Crystal record: HoNi4Ga8 (I4/mmm)

The starting structure is that of DyMn4Al8 (I4/mmm), with Dy replaced by Ho, Mn replaced by Ni, and Al replaced by Ga.

VASP relaxed the atoms and the lattice in PBE, with PBE PAW potentials (Ni_pv, Ga_d, Ho_3), a 520 eV cutoff, Gaussian smearing of 0.1 eV and 6×6×6 k-points along the computed cell's own vectors. The spins are collinear and spin–orbit coupling is left out, so no moment has an orbital part. An atom's moment is the part within a sphere round it, so the atoms' moments needn't add up to the cell's.

Computing times, on virtual CPUs of a shared server
Method | k-points | Work | Runs | Total CPU time
PBE (VASP) | 6×6×6 | 1 cell of 13 atoms, relaxed | 7 | 5.9 h
A total includes any relaxation, mostly from another method's geometry, and further runs for band edges, spin states, other properties or references, whose cells and meshes can differ.

The 4f electrons of Ho are frozen in the core, as in Ho³⁺, so no computed moment includes theirs. By Hund's rules the free ion has 10 μB, from spin and orbit together, and a crystal's field can lower that. The PBE formation energy is against the pure elements, each relaxed by the same method, and has no fitted corrections. In a test on known compounds, such values lay typically 0.05 eV per atom from measured enthalpies, and over 0.18 in one case of ten. It doesn't show whether the crystal is stable against other compounds.

The crystal is tetragonal (I4/mmm). Its 13-atom cell in extended XYZ format, in Å:
13
Lattice="-4.2921 4.2921 2.5775 4.2921 -4.2921 2.5775 4.2921 4.2921 -2.5775" pbc="T T T"
Ni 2.146 2.146 -1.289
Ni 2.146 2.146 1.289
Ni 2.146 -2.146 1.289
Ni -2.146 2.146 1.289
Ga 0 2.941 0
Ga 0 5.643 0
Ga 5.643 0 0
Ga 2.941 0 0
Ga 4.292 2.397 0
Ga 0 1.895 2.577
Ga 1.895 0 2.577
Ga 2.397 4.292 0
Ho 0 0 0

Spin moments in μB, without the 4f electrons of Ho, in the same order of atoms:
PBE: 0.00 0.00 0.00 0.00 0.00 0.00 0.00 0.00 0.00 0.00 0.00 0.00 0.00

Property | Method and value
Net spin moment of the 13-atom cell, without the 4f electrons of Ho | PBE gives 0.00 μB
Formation energy | PBE gives −0.423 eV/atom
Volume | PBE gives 14.61 Å³ per atom

In PBE the state given has no atom with a moment of 0.1 μB or more, and no gap or one of under 0.1 eV. Its spins started with sizes of 1.5 μB on Ni. The crystal was first relaxed from a start with parallel spins, and two other patterns of signs were then tried at that geometry. Both ended with much the same moments as the first. An order that wasn't tried may lie lower. The relaxation kept the symmetry of the atoms and their starting spins. Any distortions of under 0.02 Å were then averaged out.